Relaxed structures: Ir3Pt

Films of Ir3Pt with (100) faces were cut to different thicknesses. Each has the bulk's composition, and bare surfaces. The in-plane lattice was held at the bulk's, and all atoms relaxed.

Ir3Pt (I4/mmm), relaxed in r2SCAN:
{"group": "I4/mmm", "cell": {"a": 3.861, "c": 7.754}, "sites": [["Ir", "2a", 0, 0, 0], ["Ir", "4d", 0, 0.5, 0.25], ["Pt", "2b", 0, 0, 0.5]]}

Ir3Pt (I4/mmm), relaxed in PBEsol:
{"group": "I4/mmm", "cell": {"a": 3.846, "c": 7.722}, "sites": [["Ir", "2a", 0, 0, 0], ["Ir", "4d", 0, 0.5, 0.25], ["Pt", "2b", 0, 0, 0.5]]}

The (100) surface of Ir3Pt (I4/mmm), 3.8 Å film, relaxed in r2SCAN:
8
Lattice="3.8616 0 0 0 7.7532 0 0 0 14.923" pbc="T T F"
Pt 1.931 0 6.329
Ir 0 2.093 6.61
Ir 0 5.66 6.61
Ir 1.931 3.877 6.818
Ir 0 0 8.105
Ir 1.931 1.783 8.313
Ir 1.931 5.97 8.313
Pt 0 3.877 8.594

The (100) surface of Ir3Pt (I4/mmm), 3.8 Å film, relaxed in PBEsol:
8
Lattice="3.846 0 0 0 7.7224 0 0 0 14.923" pbc="T T F"
Pt 1.923 0 6.398
Ir 0 2.043 6.608
Ir 0 5.679 6.608
Ir 1.923 3.861 6.74
Ir 0 0 8.183
Ir 1.923 1.818 8.315
Ir 1.923 5.905 8.315
Pt 0 3.861 8.525

The (100) surface of Ir3Pt (I4/mmm), 5.8 Å film, relaxed in r2SCAN:
12
Lattice="3.8616 0 0 0 7.7532 0 0 0 16.846" pbc="T T F"
Pt 1.931 0 6.526
Ir 0 1.974 6.589
Ir 1.931 3.877 6.611
Ir 0 5.779 6.589
Ir 0 0 8.423
Ir 1.931 1.914 8.423
Pt 0 3.877 8.423
Ir 1.931 5.839 8.423
Ir 1.931 3.877 10.235
Pt 1.931 0 10.32
Ir 0 1.974 10.257
Ir 0 5.779 10.257

The (100) surface of Ir3Pt (I4/mmm), 5.8 Å film, relaxed in PBEsol:
12
Lattice="3.846 0 0 0 7.7224 0 0 0 16.846" pbc="T T F"
Pt 1.923 0 6.536
Ir 0 1.963 6.592
Ir 1.923 3.861 6.613
Ir 0 5.76 6.592
Ir 0 0 8.423
Ir 1.923 1.91 8.423
Pt 0 3.861 8.423
Ir 1.923 5.813 8.423
Ir 1.923 3.861 10.233
Pt 1.923 0 10.31
Ir 0 1.963 10.254
Ir 0 5.76 10.254

The (100) surface of Ir3Pt (I4/mmm), 7.7 Å film, relaxed in r2SCAN:
16
Lattice="3.8616 0 0 0 7.7532 0 0 0 18.769" pbc="T T F"
Pt 1.931 0 6.476
Ir 0 1.998 6.579
Ir 1.931 3.877 6.627
Ir 0 5.755 6.579
Ir 0 0 8.367
Ir 1.931 1.915 8.396
Ir 1.931 5.838 8.396
Pt 0 3.877 8.477
Pt 1.931 0 10.292
Ir 0 1.962 10.373
Ir 1.931 3.877 10.402
Ir 0 5.792 10.373
Ir 0 0 12.142
Ir 1.931 1.878 12.19
Ir 1.931 5.875 12.19
Pt 0 3.877 12.293

The (100) surface of Ir3Pt (I4/mmm), 7.7 Å film, relaxed in PBEsol:
16
Lattice="3.846 0 0 0 7.7224 0 0 0 18.769" pbc="T T F"
Pt 1.923 0 6.497
Ir 0 1.984 6.586
Ir 1.923 3.861 6.629
Ir 0 5.739 6.586
Ir 0 0 8.379
Ir 1.923 1.909 8.403
Ir 1.923 5.813 8.403
Pt 0 3.861 8.471
Pt 1.923 0 10.298
Ir 0 1.952 10.366
Ir 1.923 3.861 10.39
Ir 0 5.771 10.366
Ir 0 0 12.14
Ir 1.923 1.878 12.183
Ir 1.923 5.845 12.183
Pt 0 3.861 12.272
